Relaxed structures: YSi3

The amount of Mo in YSi3 was varied, by putting it in place of one Y atom (site 2 of 2) in cells of 64 and 16 atoms. In each cell the atoms and the lattice relaxed.

Mo substituting for Y (site 2 of 2) in YSi3 (I4/mmm), 6.25% Mo, relaxed in r2SCAN (doubtful: the result may have an error that comes from the set-up or the analysis):
{"group": "I4mm", "cell": {"a": 10.154, "c": 21.76}, "sites": [["Mo", "2a", 0, 0, 0.9474], ["Si", "8c", 0.159, 0.159, 0.0005], ["Si", "8c", 0.1656, 0.1656, 0.4979], ["Si", "8d", 0, 0.175, 0.8062], ["Si", "8d", 0, 0.1859, 0.3055], ["Si", "8d", 0, 0.1869, 0.6947], ["Si", "8d", 0, 0.1888, 0.1958], ["Si", "8d", 0, 0.2974, 0.9426], ["Si", "8d", 0, 0.3084, 0.4432], ["Si", "8d", 0, 0.3156, 0.054], ["Si", "8d", 0, 0.3163, 0.5533], ["Si", "16e", 0.1634, 0.3345, 0.7494], ["Y", "2a", 0, 0, 0.0882], ["Y", "2a", 0, 0, 0.4143], ["Y", "2a", 0, 0, 0.5854], ["Y", "4b", 0, 0.5, 0.1645], ["Y", "4b", 0, 0.5, 0.3369], ["Y", "8c", 0.2467, 0.2467, 0.8742], ["Y", "8c", 0.2498, 0.2498, 0.1239]]}

Mo substituting for Y (site 2 of 2) in YSi3 (I4/mmm), 6.25% Mo, relaxed in PBEsol (doubtful: the result may have an error that comes from the set-up or the analysis):
{"group": "I4mm", "cell": {"a": 10.07, "c": 21.423}, "sites": [["Mo", "2a", 0, 0, 0.9421], ["Si", "8c", 0.1582, 0.1582, 0.9995], ["Si", "8c", 0.1646, 0.1646, 0.4982], ["Si", "8d", 0, 0.1761, 0.8093], ["Si", "8d", 0, 0.1853, 0.6938], ["Si", "8d", 0, 0.1862, 0.3069], ["Si", "8d", 0, 0.1884, 0.1942], ["Si", "8d", 0, 0.3031, 0.9408], ["Si", "8d", 0, 0.3115, 0.4419], ["Si", "8d", 0, 0.3147, 0.0555], ["Si", "8d", 0, 0.3157, 0.5549], ["Si", "16e", 0.1624, 0.3352, 0.7496], ["Y", "2a", 0, 0, 0.0873], ["Y", "2a", 0, 0, 0.4147], ["Y", "2a", 0, 0, 0.5846], ["Y", "4b", 0, 0.5, 0.1646], ["Y", "4b", 0, 0.5, 0.3358], ["Y", "8c", 0.2476, 0.2476, 0.8744], ["Y", "8c", 0.2498, 0.2498, 0.124]]}

Mo substituting for Y (site 2 of 2) in YSi3 (I4/mmm), 6.25% Mo, relaxed in r2SCAN+SOC (doubtful: the result may have an error that comes from the set-up or the analysis):
{"group": "I4mm", "cell": {"a": 10.155, "c": 21.758}, "sites": [["Mo", "2a", 0, 0, 0.9475], ["Si", "8c", 0.159, 0.159, 0.0005], ["Si", "8c", 0.1656, 0.1656, 0.4979], ["Si", "8d", 0, 0.175, 0.8062], ["Si", "8d", 0, 0.1859, 0.3055], ["Si", "8d", 0, 0.187, 0.6947], ["Si", "8d", 0, 0.1888, 0.1958], ["Si", "8d", 0, 0.2975, 0.9426], ["Si", "8d", 0, 0.3083, 0.4432], ["Si", "8d", 0, 0.3156, 0.0541], ["Si", "8d", 0, 0.3163, 0.5533], ["Si", "16e", 0.1634, 0.3345, 0.7494], ["Y", "2a", 0, 0, 0.0882], ["Y", "2a", 0, 0, 0.4143], ["Y", "2a", 0, 0, 0.5854], ["Y", "4b", 0, 0.5, 0.1645], ["Y", "4b", 0, 0.5, 0.3369], ["Y", "8c", 0.2467, 0.2467, 0.8742], ["Y", "8c", 0.2498, 0.2498, 0.1239]]}

Mo substituting for Y (site 2 of 2) in YSi3 (I4/mmm), 6.25% Mo, relaxed in HSE06 (doubtful: the result may have an error that comes from the set-up or the analysis):
{"group": "I4mm", "cell": {"a": 10.127, "c": 21.665}, "sites": [["Mo", "2a", 0, 0, 0.9476], ["Si", "8c", 0.1589, 0.1589, 0.0006], ["Si", "8c", 0.1658, 0.1658, 0.4977], ["Si", "8d", 0, 0.1747, 0.807], ["Si", "8d", 0, 0.1851, 0.3057], ["Si", "8d", 0, 0.1858, 0.6947], ["Si", "8d", 0, 0.188, 0.1954], ["Si", "8d", 0, 0.2986, 0.9422], ["Si", "8d", 0, 0.3103, 0.4431], ["Si", "8d", 0, 0.316, 0.0543], ["Si", "8d", 0, 0.3169, 0.5536], ["Si", "16e", 0.1634, 0.3345, 0.7493], ["Y", "2a", 0, 0, 0.0877], ["Y", "2a", 0, 0, 0.4145], ["Y", "2a", 0, 0, 0.585], ["Y", "4b", 0, 0.5, 0.1646], ["Y", "4b", 0, 0.5, 0.3364], ["Y", "8c", 0.247, 0.247, 0.8742], ["Y", "8c", 0.2499, 0.2499, 0.1239]]}

Mo substituting for Y (site 2 of 2) in YSi3 (I4/mmm), 25% Mo, relaxed in r2SCAN (doubtful: the result may have an error that comes from the set-up or the analysis):
{"group": "I4mm", "cell": {"a": 7.088, "c": 10.952}, "sites": [["Mo", "2a", 0, 0, 0.8893], ["Si", "8c", 0.1748, 0.1748, 0.6056], ["Si", "8c", 0.2067, 0.2067, 0.3829], ["Si", "8d", 0, 0.3175, 0.9969], ["Y", "2a", 0, 0, 0.1797], ["Y", "4b", 0, 0.5, 0.2446]]}

Mo substituting for Y (site 2 of 2) in YSi3 (I4/mmm), 25% Mo, relaxed in PBEsol (doubtful: the result may have an error that comes from the set-up or the analysis):
{"group": "I4mm", "cell": {"a": 7.056, "c": 10.569}, "sites": [["Mo", "2a", 0, 0, 0.8754], ["Si", "8c", 0.1762, 0.1762, 0.6159], ["Si", "8c", 0.1996, 0.1996, 0.379], ["Si", "8d", 0, 0.3161, 0.9947], ["Y", "2a", 0, 0, 0.1754], ["Y", "4b", 0, 0.5, 0.2455]]}

Mo substituting for Y (site 2 of 2) in YSi3 (I4/mmm), 25% Mo, relaxed in r2SCAN+SOC (doubtful: the result may have an error that comes from the set-up or the analysis):
{"group": "I4mm", "cell": {"a": 7.088, "c": 10.952}, "sites": [["Mo", "2a", 0, 0, 0.8893], ["Si", "8c", 0.1748, 0.1748, 0.6056], ["Si", "8c", 0.2067, 0.2067, 0.3829], ["Si", "8d", 0, 0.3176, 0.9969], ["Y", "2a", 0, 0, 0.1797], ["Y", "4b", 0, 0.5, 0.2446]]}

Mo substituting for Y (site 2 of 2) in YSi3 (I4/mmm), 25% Mo, relaxed in HSE06 (doubtful: the result may have an error that comes from the set-up or the analysis):
{"group": "I4mm", "cell": {"a": 7.06, "c": 10.896}, "sites": [["Mo", "2a", 0, 0, 0.8885], ["Si", "8c", 0.1747, 0.1747, 0.6073], ["Si", "8c", 0.2037, 0.2037, 0.3828], ["Si", "8d", 0, 0.3172, 0.996], ["Y", "2a", 0, 0, 0.1778], ["Y", "4b", 0, 0.5, 0.2447]]}
